Computed properties of LaMgPtGe2 (I-4m2)

LaMgPtGe2 was built from SrMgPtGe2 (I-4m2) by replacing Sr by La.

We optimised the atoms and lattice with plane-wave r2SCAN, keeping the symmetry. For comparison we relaxed it with the hybrid HSE06.

Computing times, on virtual CPUs of a shared Intel Xeon server
Method | k-points | One run
r2SCAN | 9×9×9 | 79 s on 1 CPU
r2SCAN+SOC | 9×9×9 | 3.9 min on 8 CPUs
HSE06 | 7×7×7 | 2 min on 4 CPUs
One run is the wall time to compute the 5-atom cell from scratch, at fixed geometry with those k-points, plus any analysis of its bands, orbitals and charges, which differs between methods.

The plasma energy is the unscreened one, from the bands' slopes on the Fermi surface, which was sampled on a fine grid of its own, and not on the k-mesh. It is not the plasmon's energy, which is shifted by transitions between bands. Among metals that have been measured, Drude fits to optical data mostly come within 10% of such values for simple and noble metals. They are up to about 40% lower for transition metals and their compounds, and lower still for strongly correlated ones. The mean over directions is a root mean square. Spin-orbit coupling can matter with Pt: in tests on metals with 5d elements, it lowered the plasma energy by 5% typically and 17% at most. The resistivity is only the part that phonons cause in a perfect, ordered crystal, by the Boltzmann equation with harmonic phonons and no thermal expansion. In tests, half of 74 compounds measured 1.1 to 2 times r2SCAN's value, or 1.2 to 2.1 times PBEsol's, in part from their defects. A quarter measured more, carbides often several times as much, and a few about a third less than was computed. Spin-orbit coupling is left out, and can matter with Pt: in tests with Ta, W, Re, Ir and Pt, leaving it out put the resistivity 4 to 36% low. The mean over directions is the inverse of the mean conductivity, and is near a polycrystal's value. HSE06 tends to make a metal's bands too wide and its moments too large, so a GGA is often nearer to measurement.

The crystal is tetragonal (I-4m2). Its primitive cell in extended XYZ format, in Å:
5
Lattice="-4.253 0 0 0 4.253 0 2.1265 -2.1265 -5.5418" pbc="T T T"
Mg 0 2.127 -2.771
Ge -2.127 2.127 -1.254
Ge 0 0 -4.288
La 0 0 0
Pt -2.127 0 -2.771

Property | r2SCAN | HSE06
Formation energy (eV/atom) | −0.893 | −0.934
Volume per atom (Å³) | 20.05 | 19.93
Resistivity from phonons at 300 K (mean over directions), in μΩ cm | 21.6 | n/a
Drude plasma energy (mean over directions), in eV | 3.90 | n/a

It has no band gap in r2SCAN. It has none in HSE06 either.

At 0 K, r2SCAN finds no imaginary vibration in a supercell of 135 atoms.